Relaxed structures: Sn3PbTe4

In Sn3PbTe4, every Pb atom was replaced by Mn, Zn, Ge or Sr. Each began in the structure of Sn3PbTe4, and the atoms and the lattice relaxed within its symmetry.

Sn3PbTe4 (Pm-3m), relaxed in rSCAN (VASP):
{"group": "Pm-3m", "cell": {"a": 6.417}, "sites": [["Pb", "1a", 0, 0, 0], ["Sn", "3c", 0, 0.5, 0.5], ["Te", "1b", 0.5, 0.5, 0.5], ["Te", "3d", 0, 0, 0.5]]}

Sn3PbTe4 (Pm-3m), relaxed in PBEsol (CP2K):
{"group": "Pm-3m", "cell": {"a": 6.416}, "sites": [["Pb", "1a", 0, 0, 0], ["Sn", "3c", 0, 0.5, 0.5], ["Te", "1b", 0.5, 0.5, 0.5], ["Te", "3d", 0, 0, 0.5]]}

ZnSn3Te4 (Pm-3m), unstable to distortion according to a learned potential, relaxed in PBE (our DFT code):
{"group": "Pm-3m", "cell": {"a": 6.268}, "sites": [["Sn", "3c", 0, 0.5, 0.5], ["Te", "1b", 0.5, 0.5, 0.5], ["Te", "3d", 0, 0, 0.5], ["Zn", "1a", 0, 0, 0]]}

Sn3GeTe4 (Pm-3m), unstable to distortion according to a learned potential, relaxed in PBE (our DFT code):
{"group": "Pm-3m", "cell": {"a": 6.321}, "sites": [["Ge", "1a", 0, 0, 0], ["Sn", "3c", 0, 0.5, 0.5], ["Te", "1b", 0.5, 0.5, 0.5], ["Te", "3d", 0, 0, 0.5]]}

SrSn3Te4 (Pm-3m), unstable to distortion according to a learned potential, relaxed in rSCAN (VASP):
{"group": "Pm-3m", "cell": {"a": 6.471}, "sites": [["Sn", "3c", 0, 0.5, 0.5], ["Sr", "1a", 0, 0, 0], ["Te", "1b", 0.5, 0.5, 0.5], ["Te", "3d", 0, 0, 0.5]]}

SrSn3Te4 (Pm-3m), unstable to distortion according to a learned potential, relaxed in PBEsol (CP2K):
{"group": "Pm-3m", "cell": {"a": 6.455}, "sites": [["Sn", "3c", 0, 0.5, 0.5], ["Sr", "1a", 0, 0, 0], ["Te", "1b", 0.5, 0.5, 0.5], ["Te", "3d", 0, 0, 0.5]]}
